Relaxed structures: HfZrPd4In2

Films of HfZrPd4In2 with (11-20) faces were cut to different thicknesses. Each has the bulk's composition, and bare surfaces. The in-plane lattice was held at the bulk's, and all atoms relaxed.

HfZrPd4In2 (P-6m2), relaxed in PBEsol:
{"group": "P-6m2", "cell": {"a": 4.463, "c": 8.385}, "sites": [["Hf", "1e", "2/3", "1/3", 0], ["In", "2h", "1/3", "2/3", 0.2507], ["Pd", "2g", 0, 0, 0.1605], ["Pd", "2i", "2/3", "1/3", 0.3375], ["Zr", "1b", 0, 0, 0.5]]}

The (11-20) surface of HfZrPd4In2 (P-6m2), 4.5 Å film, relaxed in r2SCAN:
16
Lattice="8.475 0 0 0 7.7676 0 0 0 15.2315" pbc="T T F"
In 2.181 6.493 6.201
In 6.294 6.493 6.201
Pd 2.82 3.81 6.543
Pd 5.655 3.81 6.543
Pd 1.399 1.384 6.602
Pd 7.076 1.384 6.602
Zr 4.238 1.313 6.888
Hf 0 3.794 6.949
Zr 4.238 5.197 8.344
Hf 0 7.678 8.282
Pd 1.399 5.268 8.63
Pd 7.076 5.268 8.63
Pd 2.82 7.694 8.689
Pd 5.655 7.694 8.689
In 2.181 2.609 9.031
In 6.294 2.609 9.031

The (11-20) surface of HfZrPd4In2 (P-6m2), 4.5 Å film, relaxed in PBEsol:
16
Lattice="8.3851 0 0 0 7.7301 0 0 0 15.2315" pbc="T T F"
In 2.149 6.457 6.208
In 6.236 6.457 6.208
Pd 1.388 1.374 6.599
Pd 6.997 1.374 6.599
Pd 2.789 3.79 6.556
Pd 5.596 3.79 6.556
Zr 4.193 1.329 6.888
Hf 0 3.772 6.937
Zr 4.193 5.194 8.344
Hf 0 7.637 8.295
Pd 1.388 5.239 8.632
Pd 6.997 5.239 8.632
Pd 2.789 7.655 8.676
Pd 5.596 7.655 8.676
In 2.149 2.592 9.024
In 6.236 2.592 9.024

The (11-20) surface of HfZrPd4In2 (P-6m2), 6.7 Å film, relaxed in r2SCAN:
24
Lattice="8.475 0 0 0 7.7676 0 0 0 17.463" pbc="T T F"
In 2.392 6.5 6.19
In 6.083 6.5 6.19
Pd 2.825 3.894 6.544
Pd 5.65 3.894 6.544
Pd 1.374 1.277 6.573
Pd 7.101 1.277 6.573
Zr 4.238 1.306 6.737
Hf 0 3.757 6.983
Hf 0 0.088 8.732
In 2.211 2.578 8.732
In 6.264 2.578 8.732
Zr 4.238 5.13 8.732
Pd 1.38 5.338 8.732
Pd 7.095 5.338 8.732
Pd 2.858 7.676 8.732
Pd 5.617 7.676 8.732
Hf 0 3.757 10.48
Zr 4.238 1.306 10.726
Pd 1.374 1.277 10.89
Pd 7.101 1.277 10.89
Pd 2.825 3.894 10.919
Pd 5.65 3.894 10.919
In 2.392 6.5 11.273
In 6.083 6.5 11.273

The (11-20) surface of HfZrPd4In2 (P-6m2), 6.7 Å film, relaxed in PBEsol:
24
Lattice="8.3851 0 0 0 7.7301 0 0 0 17.463" pbc="T T F"
In 2.345 6.469 6.218
In 6.041 6.469 6.218
Pd 2.799 3.871 6.548
Pd 5.587 3.871 6.548
Pd 1.363 1.279 6.59
Pd 7.022 1.279 6.59
Zr 4.193 1.304 6.737
Hf 0 3.738 6.965
Hf 0 0.07 8.732
In 2.208 2.57 8.732
In 6.177 2.57 8.732
Zr 4.193 5.124 8.732
Pd 1.369 5.293 8.732
Pd 7.016 5.293 8.732
Pd 2.825 7.639 8.732
Pd 5.56 7.639 8.732
Hf 0 3.738 10.498
Zr 4.193 1.304 10.726
Pd 1.363 1.279 10.873
Pd 7.022 1.279 10.873
Pd 2.799 3.871 10.915
Pd 5.587 3.871 10.915
In 2.345 6.469 11.245
In 6.041 6.469 11.245

The (11-20) surface of HfZrPd4In2 (P-6m2), 8.9 Å film, relaxed in r2SCAN:
32
Lattice="8.475 0 0 0 7.7676 0 0 0 19.6945" pbc="T T F"
In 1.809 6.428 6.251
In 6.666 6.428 6.251
Pd 2.825 3.892 6.495
Pd 5.65 3.892 6.495
Pd 1.361 1.336 6.625
Pd 7.114 1.336 6.625
Zr 4.238 1.298 6.671
Hf 0 3.814 6.86
Zr 4.238 5.22 8.535
Pd 2.855 7.702 8.612
Pd 5.62 7.702 8.612
Hf 0 0.049 8.712
In 2.358 2.618 8.762
In 6.117 2.618 8.762
Pd 1.362 5.198 8.791
Pd 7.113 5.198 8.791
Pd 1.362 1.315 10.904
Pd 7.113 1.315 10.904
In 2.358 6.502 10.933
In 6.117 6.502 10.933
Hf 0 3.933 10.983
Pd 2.855 3.819 11.082
Pd 5.62 3.819 11.082
Zr 4.238 1.336 11.16
Hf 0 7.698 12.834
Zr 4.238 5.182 13.024
Pd 1.361 5.219 13.07
Pd 7.114 5.219 13.07
Pd 2.825 0.008 13.199
Pd 5.65 0.008 13.199
In 1.809 2.544 13.444
In 6.666 2.544 13.444

The (11-20) surface of HfZrPd4In2 (P-6m2), 8.9 Å film, relaxed in PBEsol:
32
Lattice="8.3851 0 0 0 7.7301 0 0 0 19.6945" pbc="T T F"
In 1.783 6.394 6.273
In 6.603 6.394 6.273
Pd 2.793 3.871 6.51
Pd 5.592 3.871 6.51
Pd 1.354 1.327 6.638
Pd 7.031 1.327 6.638
Zr 4.193 1.314 6.673
Hf 0 3.766 6.878
Zr 4.193 5.199 8.538
Pd 2.824 7.669 8.613
Pd 5.561 7.669 8.613
Hf 0 0.05 8.727
In 2.343 2.606 8.773
In 6.042 2.606 8.773
Pd 1.352 5.177 8.79
Pd 7.033 5.177 8.79
Pd 1.352 1.312 10.905
Pd 7.033 1.312 10.905
In 2.343 6.471 10.922
In 6.042 6.471 10.922
Hf 0 3.915 10.967
Pd 2.824 3.804 11.081
Pd 5.561 3.804 11.081
Zr 4.193 1.334 11.156
Hf 0 7.632 12.817
Zr 4.193 5.179 13.022
Pd 1.354 5.192 13.056
Pd 7.031 5.192 13.056
Pd 2.793 0.006 13.185
Pd 5.592 0.006 13.185
In 1.783 2.529 13.421
In 6.603 2.529 13.421

The (11-20) surface of HfZrPd4In2 (P-6m2), 11.2 Å film, relaxed in r2SCAN:
40
Lattice="8.475 0 0 0 7.7676 0 0 0 21.926" pbc="T T F"
In 1.785 6.423 6.229
In 6.69 6.423 6.229
Pd 2.822 3.883 6.515
Pd 5.653 3.883 6.515
Pd 1.364 1.321 6.617
Pd 7.111 1.321 6.617
Zr 4.238 1.338 6.732
Hf 0 3.831 6.838
Zr 4.238 5.193 8.555
Pd 2.848 7.691 8.63
Pd 5.627 7.691 8.63
Hf 0 0.051 8.701
In 2.259 2.599 8.775
In 6.216 2.599 8.775
Pd 1.358 5.213 8.772
Pd 7.117 5.213 8.772
Pd 1.351 1.285 10.963
Zr 4.238 1.272 10.963
Pd 7.124 1.285 10.963
Hf 0 3.863 10.963
Pd 2.869 3.933 10.963
Pd 5.606 3.933 10.963
In 2.273 6.513 10.963
In 6.202 6.513 10.963
Hf 0 0.051 13.225
In 2.259 2.599 13.151
In 6.216 2.599 13.151
Pd 1.358 5.213 13.154
Pd 7.117 5.213 13.154
Pd 2.848 7.691 13.296
Pd 5.627 7.691 13.296
Zr 4.238 5.193 13.371
Hf 0 3.831 15.088
Zr 4.238 1.338 15.194
Pd 1.364 1.321 15.309
Pd 7.111 1.321 15.309
Pd 2.822 3.883 15.411
Pd 5.653 3.883 15.411
In 1.785 6.423 15.697
In 6.69 6.423 15.697

The (11-20) surface of HfZrPd4In2 (P-6m2), 11.2 Å film, relaxed in PBEsol:
40
Lattice="8.3851 0 0 0 7.7301 0 0 0 21.926" pbc="T T F"
In 1.77 6.39 6.256
In 6.615 6.39 6.256
Pd 2.792 3.863 6.537
Pd 5.593 3.863 6.537
Pd 1.356 1.314 6.63
Pd 7.029 1.314 6.63
Zr 4.193 1.352 6.738
Hf 0 3.792 6.859
Zr 4.193 5.172 8.572
Pd 2.817 7.657 8.634
Pd 5.568 7.657 8.634
Hf 0 0.045 8.719
In 2.233 2.584 8.787
In 6.153 2.584 8.787
Pd 1.349 5.192 8.783
Pd 7.036 5.192 8.783
Pd 1.341 1.275 10.963
Zr 4.193 1.264 10.963
Pd 7.044 1.275 10.963
Hf 0 3.853 10.963
Pd 2.838 3.911 10.963
Pd 5.547 3.911 10.963
In 2.279 6.483 10.963
In 6.106 6.483 10.963
In 2.233 2.584 13.139
In 6.153 2.584 13.139
Pd 1.349 5.192 13.143
Pd 7.036 5.192 13.143
Hf 0 0.045 13.207
Pd 2.817 7.657 13.292
Pd 5.568 7.657 13.292
Zr 4.193 5.172 13.354
Hf 0 3.792 15.067
Zr 4.193 1.352 15.188
Pd 1.356 1.314 15.296
Pd 7.029 1.314 15.296
Pd 2.792 3.863 15.389
Pd 5.593 3.863 15.389
In 1.77 6.39 15.67
In 6.615 6.39 15.67
